Computed properties of Ba2TiVO6 (P4/mmm)

Ba2TiVO6 was built from Sr2TiVO6 (P4/mmm; itself made from SrTiO3 by substitution) by replacing Sr by Ba.

The geometry is from PBE (VASP, 520 eV cutoff) under symmetry constraints. Values from the machine-learned potential PET-OMat-S follow a separate relaxation.

Computing times, on virtual CPUs of a shared server
Method | k-points | One run
PBE (VASP) | 6×6×8 | 2.9 min on 6 CPUs
PET-OMat-S | n/a | under 1 s on 1 CPU
One run is the wall time to compute the 10-atom cell from scratch, at fixed geometry with those k-points, plus any analysis of its bands, orbitals and charges, which differs between methods.

A machine-learned potential finds that this structure, once disturbed, distorts and gains at least 16 meV per atom. The density of states is a broadened average over interpolated bands, and can be 20% or more from the value at the Fermi level itself. PBE often misses the gap of magnetic compounds like this one. The spins were started parallel, and another order may lie lower. A review of the runs doubts the spin moment per atom, as the smearing may have much effect on the result.

{"space_group": "P4/mmm (No. 123)", "abc_angstrom": [5.65, 5.65, 3.98], "angles": [90, 90, 90], "sites": [["O", "1a", 0, 0, 0], ["O", "4k", 0.2471, 0.2471, 0.5], ["O", "1c", 0.5, 0.5, 0], ["Ti", "1d", 0.5, 0.5, 0.5], ["V", "1b", 0, 0, 0.5], ["Ba", "2f", 0, 0.5, 0]]}

Formation energy (eV/atom): PBE gives −2.902
Spin moment per atom (μB): PBE gives 0.10
Volume per atom (Å³): PBE gives 12.71, PET-OMat-S gives 12.99
Density of states within 0.4 eV of E_F (states/eV per atom): PBE gives 0.24

It has no band gap in PBE, and the states at the Fermi level are mainly V d.

At 0 K, PET-OMat-S finds it unstable, with imaginary vibration at the zone centre (down to 346i cm⁻¹).